Relaxed structures: TaWSSe3

In TaWSSe3, one Se atom in 12 (site 2 of 3) was replaced by As, I or Bi. All runs used one cell of 24 atoms, in which the atoms and the lattice relaxed.

As substituting for Se (site 2 of 3) in TaWSSe3 (P3m1), 1 in 12, relaxed in PBE+D3(BJ) (GPAW):
{"group": "P3m1", "cell": {"a": 6.622, "c": 12.522}, "sites": [["As", "1a", 0, 0, 0.3913], ["S", "1a", 0, 0, 0.1144], ["S", "3d", 0.0036, 0.5018, 0.1199], ["Se", "1c", "2/3", "1/3", 0.6188], ["Se", "1c", "2/3", "1/3", 0.8858], ["Se", "3d", 0.1663, 0.3327, 0.6189], ["Se", "3d", 0.1668, 0.3336, 0.8858], ["Se", "3d", 0.5002, 0.0004, 0.3802], ["Ta", "1c", "2/3", "1/3", 0.242], ["Ta", "3d", 0.1615, 0.3231, 0.2413], ["W", "1a", 0, 0, 0.7525], ["W", "3d", 0.5, 0.0001, 0.7523]]}

I substituting for Se (site 2 of 3) in TaWSSe3 (P3m1), 1 in 12, relaxed in PBE+D3(BJ) (GPAW):
{"group": "P3m1", "cell": {"a": 6.665, "c": 12.687}, "sites": [["I", "1a", 0, 0, 0.3911], ["S", "1a", 0, 0, 0.1254], ["S", "3d", 0.5019, 0.0038, 0.1144], ["Se", "1c", "2/3", "1/3", 0.6237], ["Se", "1c", "2/3", "1/3", 0.8868], ["Se", "3d", 0.1663, 0.3327, 0.8866], ["Se", "3d", 0.1675, 0.3351, 0.6245], ["Se", "3d", 0.5005, 0.001, 0.3757], ["Ta", "1c", "2/3", "1/3", 0.2378], ["Ta", "3d", 0.1758, 0.3515, 0.2366], ["W", "1a", 0, 0, 0.755], ["W", "3d", 0.5003, 0.0006, 0.7556]]}

Bi substituting for Se (site 2 of 3) in TaWSSe3 (P3m1), 1 in 12, relaxed in PBE+D3(BJ) (GPAW):
{"group": "P3m1", "cell": {"a": 6.566, "c": 12.951}, "sites": [["Bi", "1a", 0, 0, 0.4158], ["S", "1a", 0, 0, 0.1068], ["S", "3d", 0.005, 0.5025, 0.114], ["Se", "1c", "2/3", "1/3", 0.627], ["Se", "1c", "2/3", "1/3", 0.8891], ["Se", "3d", 0.1665, 0.333, 0.8881], ["Se", "3d", 0.1679, 0.3358, 0.6287], ["Se", "3d", 0.5015, 0.0029, 0.3705], ["Ta", "1c", "2/3", "1/3", 0.2339], ["Ta", "3d", 0.1613, 0.3226, 0.2299], ["W", "1a", 0, 0, 0.7578], ["W", "3d", 0.5009, 0.0018, 0.7586]]}
